Crystal record: CdGeFe2O5 (P21/m)

The starting structure is that of Cd3SiO5 (P4/nmm), with the Cd on one of its sites replaced by Fe, and Si replaced by Ge.

VASP relaxed the atoms and the lattice in PBE+U, with PBE PAW potentials (O, Fe_pv, Ge_d, Cd), a 520 eV cutoff, Gaussian smearing of 0.05 eV, U = 5.3 eV on Fe d and 3×3×5 k-points along the computed cell's own vectors. r2SCAN was run once at that geometry, with no U, from the same starting spins. The spins are collinear and spin–orbit coupling is left out, so no moment has an orbital part. An atom's moment is the part within a sphere round it, so the atoms' moments needn't add up to the cell's. In a test, such moments on V to Ni lay typically 0.2 to 0.4 μB from measured ordered moments. In a test, a search of spin orders like the one below ended with antiparallel spins for three in four known antiferromagnets, and with parallel ones for seven in eight ferromagnets.

Computing times, on virtual CPUs of a shared Intel Xeon server
Method | k-points | Work | Runs | Total CPU time
PBE+U (VASP) | 3×3×5 | 1 cell of 18 atoms, relaxed | 23 | 14 h
r2SCAN (VASP) | 3×3×5 | 1 cell of 18 atoms, fixed geometry | 1 | 59 min
A total includes any relaxation, mostly from another method's geometry, and further runs for band edges, spin states, other properties or references, whose cells and meshes can differ.

A machine-learned potential finds that the relaxed structure, once disturbed, distorts and gains about 13 meV per atom or more. The relaxed crystal lies within 0.1 Å of the higher symmetry P4/nmm. In a test of crystals so near a higher symmetry, about one in twenty had stopped over 1 meV per atom short of its minimum. The PBE+U formation energy is against the pure elements, each relaxed by the same method but with no U on Fe. It includes the fitted corrections of Wang et al. (2021) that the Materials Project uses: −0.687 eV for each O and −2.256 eV for each Fe. In a test on known compounds, such values lay typically 0.05 eV per atom from measured enthalpies, and over 0.18 in one case of ten. It doesn't show whether the crystal is stable against other compounds.

The crystal is monoclinic (P21/m). Its 18-atom cell in POSCAR format:
CdGeFe2O5
1.0
6.8619 0 -0.0016
0 6.7719 0
-0.0012 0 4.9431
O Fe Ge Cd
10 4 2 2
Direct
0.9972 0.5 0.3904
0.5028 0 0.6096
0.3043 0.5 0.7583
0.6952 0.5 0.7595
0.0008 0.1975 0.7684
0.0008 0.8025 0.7684
0.4992 0.3025 0.2316
0.1957 0 0.2417
0.4992 0.6975 0.2316
0.8048 0 0.2405
0.25 0.25 0.5
0.25 0.75 0.5
0.75 0.25 0.5
0.75 0.75 0.5
0.0003 0 0.0031
0.4997 0.5 0.9969
0.9998 0.5 0.9628
0.5002 0 0.0372

Spin moments in μB, in the same order of atoms:
PBE+U: 0.00 0.00 0.03 −0.03 0.00 0.00 0.00 0.03 0.00 −0.03 3.76 3.76 −3.76 −3.76 0.00 0.00 0.00 0.00
r2SCAN: 0.00 0.00 −0.05 0.05 0.00 0.00 0.00 −0.05 0.00 0.05 −3.68 −3.68 3.68 3.68 0.00 0.00 0.00 0.00

Property | Method and value
Net spin moment of the 18-atom cell | PBE+U gives 0.00 μB, r2SCAN gives 0.04 μB
Formation energy | PBE+U gives −1.638 eV/atom
Volume | PBE+U gives 12.76 Å³ per atom

In PBE+U the state given has antiparallel spins that cancel, and a gap at the computed k-points. Its spins started with sizes of 5 μB on Fe. The crystal was first relaxed from a start with parallel spins, and two other patterns of signs were then tried at that geometry. The lower lay 10 meV per atom of Fe below the first state, so it was relaxed in its turn and is the one given. The first had parallel spins, with a net moment of 16.00 μB for this cell. So small a difference leaves the true order open. The relaxation kept the symmetry of the atoms and their starting spins. Any distortions of under 0.02 Å were then averaged out. The crystal started in the space group P4/nmm and ended in P21/m. That change may belong to this one state at 0 K, and need not be seen in a sample.